KSr2V3O10 (P4/mmm)

The starting structure is that of CsSr2Nb3O10 (P4/mmm), with Nb replaced by V, and Cs replaced by K.

VASP relaxed the atoms and the lattice in PBE+U, with PBE PAW potentials (O, K_sv, V_pv, Sr_sv), a 520 eV cutoff, Gaussian smearing of 0.05 eV, U = 3.25 eV on V d and 6×6×2 k-points along the computed cell's own vectors. r2SCAN was run once at that geometry, with no U, from the same starting spins. The spins are collinear and spin–orbit coupling is left out, so no moment has an orbital part. An atom's moment is the part within a sphere round it, so the atoms' moments needn't add up to the cell's.

Computing times, on virtual CPUs of a shared Intel Xeon server
Method | k-points | Work | Runs | Total CPU time
PBE+U (VASP) | 6×6×2 | 1 cell of 16 atoms, relaxed | 5 | 77 min
r2SCAN (VASP) | 6×6×2 | 1 cell of 16 atoms, fixed geometry | 1 | 67 min
A total includes any relaxation, mostly from another method's geometry, and further runs for band edges, spin states, other properties or references, whose cells and meshes can differ.

A machine-learned potential finds that the relaxed structure, once disturbed, distorts and gains about 7 meV per atom or more. The PBE+U formation energy is against the pure elements, each relaxed by the same method but with no U on V. It includes the fitted corrections of Wang et al. (2021) that the Materials Project uses: −0.687 eV for each O and −1.700 eV for each V. In a test on known compounds, such values lay typically 0.05 eV per atom from measured enthalpies, and over 0.18 in one case of ten. It doesn't show whether the crystal is stable against other compounds.

The crystal is tetragonal, P4/mmm (No. 123), with a = 3.753 Å, c = 14.992 Å. These and the sites are of the conventional cell, and the computed one has 16 atoms.

Element | Site | Position | Spin moment in PBE+U (μB) | Spin moment in r2SCAN (μB)
O | 2g | 0, 0, 0.4064 | 0.00 | 0.00
O | 4i | 0, 1/2, 0.2699 | 0.00 | 0.00
O | 2f | 0, 1/2, 0 | 0.00 | 0.00
O | 2g | 0, 0, 0.1253 | 0.00 | 0.00
K | 1d | 1/2, 1/2, 1/2 | 0.00 | 0.00
V | 2g | 0, 0, 0.2955 | 0.00 | 0.00
V | 1a | 0, 0, 0 | 0.00 | 0.00
Sr | 2h | 1/2, 1/2, 0.1448 | 0.00 | 0.00

Property | Method and value
Net spin moment of the 16-atom cell | PBE+U gives 0.00 μB, r2SCAN gives 0.00 μB
Formation energy | PBE+U gives −2.665 eV/atom
Volume | PBE+U gives 13.20 Å³ per atom

In PBE+U the state given has no atom with a moment of 0.1 μB or more, and a gap at the computed k-points. Its spins started with sizes of 3 μB on V. The crystal was first relaxed from a start with parallel spins, and two other patterns of signs were then tried at that geometry. Both ended with much the same moments as the first. An order that wasn't tried may lie lower. The relaxation kept the symmetry of the atoms and their starting spins. Any distortions of under 0.02 Å were then averaged out.